Relaxed structures: VTaSi2

In VTaSi2, every V atom was replaced by Nb or Hf. Each began in the structure of VTaSi2, and the atoms and the lattice relaxed within its symmetry.

HfTaSi2 (Pmmm), unstable to distortion according to a learned potential, relaxed in LDA (VASP):
{"group": "Pmmm", "cell": {"a": 3.654, "b": 3.77, "c": 4.616}, "sites": [["Hf", "1a", 0, 0, 0], ["Si", "1f", 0.5, 0.5, 0], ["Si", "1g", 0, 0.5, 0.5], ["Ta", "1d", 0.5, 0, 0.5]]}

NbTaSi2 (Pmmm), held on the lattice of VTaSi2, relaxed in LDA (VASP):
{"group": "Pmmm", "cell": {"a": 3.352, "b": 3.768, "c": 4.387}, "sites": [["Nb", "1a", 0, 0, 0], ["Si", "1f", 0.5, 0.5, 0], ["Si", "1g", 0, 0.5, 0.5], ["Ta", "1d", 0.5, 0, 0.5]]}
